Computed properties of Y3AsP2 (Immm)

Y3AsP2 was modelled from YAs (Fm-3m) by replacing 66.7% of the As by P in an ordered pattern.

VASP relaxed the cell in PBEsol, with PBE PAW potentials (P, As, Y_sv), a 450 eV cutoff, Gaussian smearing of 0.1 eV.

Computing times, on virtual CPUs of a shared server
Method | k-points | One run
PBEsol (VASP) | 10×10×10 | 3.3 min on 2 CPUs
One run is the wall time to compute the 6-atom cell from scratch, at fixed geometry with those k-points, plus any analysis of its bands, orbitals and charges, which differs between methods.

The formation energy's elemental references include orthorhombic P. The plasma energy is the unscreened one, from the bands' slopes on the Fermi surface, which was sampled on a fine grid of its own, and not on the k-mesh. It is not the plasmon's energy, which is shifted by transitions between bands. Among metals that have been measured, Drude fits to optical data mostly come within 10% of such values for simple and noble metals. They are up to about 40% lower for transition metals and their compounds, and lower still for strongly correlated ones. The mean over directions is a root mean square. The product ρλ of resistivity and mean free path follows from the Fermi surface alone, which was sampled on a fine grid of its own, and not on the k-mesh. It assumes one mean free path λ for all electrons, and gives neither ρ nor λ by itself. The smaller it is, the less resistivity a thin film's or wire's surfaces add. As a guide to real films it is rough: among metals that have been measured, fits to resistivity against thickness match it for some, and are larger for most, at times tenfold. The mean over directions is a harmonic one.

{"space_group": "Immm (No. 71)", "abc_angstrom": [3.994, 5.654, 11.994], "angles": [90, 90, 90], "sites": [["P", "4j", 0, 0.5, 0.1658], ["As", "2b", 0.5, 0, 0], ["Y", "4i", 0, 0, 0.1709], ["Y", "2c", 0, 0, 0.5]]}

Method | Formation energy (eV/atom) | Volume per atom (Å³) | Drude plasma energy (mean over directions), in eV | Resistivity times mean free path, ρλ (mean over directions), in 10⁻¹⁶ Ω m²
PBEsol | −1.643 | 22.57 | 2.55 | 53.9

It has no band gap in PBEsol, and the states at the Fermi level are mainly Y d and P p.

Its PBEsol energy of mixing from YAs and YP in the Fm-3m structure is +4 meV/atom.